Relaxed structures: Mg2AsI

One point defect at a time was put into Mg2AsI: Mg vacancy (4-fold site); As vacancy. The perfect cell has 28 atoms. Its lattice was held, and the atoms relaxed.

A neutral Mg vacancy (4-fold site) in Mg2AsI (R3m), 28-atom cell, spin-polarized, relaxed in PBE (VASP):
{"group": "R3", "cell": {"a": 11.803, "c": 23.061}, "sites": [["As", "3a", 0, 0, 0.8543], ["As", "9b", 0.0477, 0.8095, 0.5399], ["As", "9b", 0.1441, 0.4302, 0.8711], ["I", "3a", 0, 0, 0.3749], ["I", "9b", 0.0512, 0.8033, 0.0441], ["I", "9b", 0.1389, 0.428, 0.3747], ["Mg", "3a", 0, 0, 0.5303], ["Mg", "9b", 0.046, 0.7999, 0.6487], ["Mg", "9b", 0.048, 0.8086, 0.1886], ["Mg", "9b", 0.1395, 0.4252, 0.524], ["Mg", "9b", 0.1475, 0.4248, 0.9801]]}

A neutral As vacancy in Mg2AsI (R3m), 28-atom cell, spin-polarized, relaxed in PBE (VASP):
{"group": "R3", "cell": {"a": 11.803, "c": 23.061}, "sites": [["As", "9b", 0.0429, 0.8071, 0.2531], ["As", "9b", 0.1497, 0.4304, 0.5856], ["I", "3a", 0, 0, 0.0897], ["I", "9b", 0.0481, 0.8096, 0.7572], ["I", "9b", 0.1423, 0.4295, 0.0906], ["Mg", "3a", 0, 0, 0.2433], ["Mg", "3a", 0, 0, 0.6493], ["Mg", "9b", 0.048, 0.8028, 0.3621], ["Mg", "9b", 0.0527, 0.8133, 0.9052], ["Mg", "9b", 0.1278, 0.4096, 0.2464], ["Mg", "9b", 0.146, 0.4233, 0.6947]]}
